Relaxed structures: In2O3

Films of In2O3 with (0001) faces were cut to different thicknesses. Each has the bulk's composition, and bare surfaces. The in-plane lattice was held at the bulk's, and all atoms relaxed.

In2O3 (P3121), relaxed in PBEsol (GPAW):
{"group": "P3_121", "cell": {"a": 5.353, "c": 7.357}, "sites": [["In", "6c", 0.033, 0.3461, 0.4039], ["O", "3a", 0, 0.1208, "2/3"], ["O", "6c", 0.2717, 0.7197, 0.8201]]}

In2O3 (P3121), relaxed in AM05 (SIESTA):
{"group": "P3_121", "cell": {"a": 5.414, "c": 7.415}, "sites": [["In", "6c", 0.0334, 0.3464, 0.4045], ["O", "3a", 0, 0.1206, "2/3"], ["O", "6c", 0.2726, 0.7208, 0.8204]]}

The (0001) surface of In2O3 (P3121), 4.9 Å film, relaxed in PBEsol (GPAW):
10
Lattice="5.353 0 0 -2.6765 4.6358 0 0 0 17.7204" pbc="T T F"
O 2.335 0.94 6.631
In 4.158 1.344 7.265
O 2.44 4.156 7.562
In 1.662 0.004 8.331
O -0.069 2.696 8.354
O 3.053 1.408 9.366
In 1.842 3.198 9.389
O -2.142 4.601 10.158
In -0.567 1.707 10.455
O 0.695 3.083 11.089

The (0001) surface of In2O3 (P3121), 4.9 Å film, relaxed in AM05 (SIESTA):
10
Lattice="5.4138 0 0 -2.7069 4.6885 0 0 0 17.7204" pbc="T T F"
O 2.352 0.961 6.607
In 4.198 1.347 7.257
O 2.465 4.192 7.541
In 1.675 0.001 8.318
O -0.076 2.724 8.362
O 3.093 1.428 9.359
In 1.868 3.238 9.402
O -2.156 4.649 10.179
In -0.559 1.726 10.464
O 0.698 3.132 11.114

The (0001) surface of In2O3 (P3121), 7.4 Å film, relaxed in PBEsol (GPAW):
15
Lattice="5.353 0 0 -2.6765 4.6358 0 0 0 20.1778" pbc="T T F"
O 2.373 1.182 6.603
In 4.215 1.455 7.27
O 2.482 4.256 7.516
O 0.04 2.881 8.095
In 1.707 0.079 8.198
In 1.828 3.149 9.207
O 3.137 1.45 9.3
O 0.553 0 10.089
O 0.46 3.185 10.877
In -0.848 1.487 10.97
In -0.97 4.557 11.98
O 2.716 1.755 12.083
O -0.195 0.38 12.662
In 1.539 3.181 12.907
O -0.303 3.454 13.575

The (0001) surface of In2O3 (P3121), 7.4 Å film, relaxed in AM05 (SIESTA):
15
Lattice="5.4138 0 0 -2.7069 4.6885 0 0 0 20.1778" pbc="T T F"
O 2.385 1.235 6.609
In 4.265 1.448 7.266
O 2.516 4.283 7.475
O 0.034 2.909 8.086
In 1.725 0.068 8.188
In 1.861 3.168 9.194
O 3.18 1.453 9.304
O 0.549 0 10.089
O 0.473 3.235 10.874
In -0.846 1.52 10.984
In -0.982 4.62 11.989
O 2.741 1.779 12.092
O -0.191 0.406 12.703
In 1.558 3.241 12.912
O -0.322 3.454 13.569

The (0001) surface of In2O3 (P3121), 9.8 Å film, relaxed in PBEsol (GPAW):
20
Lattice="5.353 0 0 -2.6765 4.6358 0 0 0 22.6351" pbc="T T F"
O 2.424 0.96 6.444
In 4.203 1.38 7.196
O 2.454 4.164 7.532
O 0.016 2.758 8.135
In -0.972 4.632 8.107
O 3.076 1.407 9.175
In 1.81 3.133 9.283
O 0.541 0.047 10.051
In -0.843 1.56 10.78
O 0.367 3.287 10.836
O 2.663 1.962 11.8
In 1.772 0.05 11.855
O -0.23 0.492 12.584
In 1.808 3.134 13.352
O -0.319 3.367 13.46
O 2.381 1.393 14.5
In 4.498 1.474 14.528
O 2.379 4.207 15.103
In -0.907 4.33 15.439
O -0.381 2.579 16.191

The (0001) surface of In2O3 (P3121), 9.8 Å film, relaxed in AM05 (SIESTA):
20
Lattice="5.4138 0 0 -2.7069 4.6885 0 0 0 22.6351" pbc="T T F"
O 2.608 0.755 6.423
In 4.361 1.268 7.268
O 2.575 4.064 7.602
In -0.883 4.586 8.148
O 0.051 2.642 8.443
O 3.181 1.333 9.156
In 1.978 3.127 9.481
O 0.67 0.079 10.091
In -0.735 1.687 10.687
O 0.489 3.434 11.031
O 2.73 2.141 11.605
In 1.829 0.207 11.948
O -0.267 0.619 12.544
In 1.719 3.277 13.154
O -0.437 3.421 13.479
O 2.263 1.365 14.192
In 4.413 1.528 14.487
O 2.232 4.262 15.033
In -1.083 4.411 15.368
O -0.65 2.636 16.212
